Relaxed structures: W2SSe3

In W2SSe3, every W atom was replaced by V, Sn or Re. Each began in the structure of W2SSe3, and the atoms and the lattice relaxed within its symmetry.

V2SSe3 (P3m1), held on the lattice of W2SSe3, spin-polarized, relaxed in PBE+D3(BJ) (GPAW):
{"group": "P3m1", "cell": {"a": 3.244, "c": 12.618}, "sites": [["S", "1a", 0, 0, 0.3738], ["Se", "1a", 0, 0, 0.13], ["Se", "1c", "2/3", "1/3", 0.6166], ["Se", "1c", "2/3", "1/3", 0.8733], ["V", "1a", 0, 0, 0.7448], ["V", "1c", "2/3", "1/3", 0.2615]]}
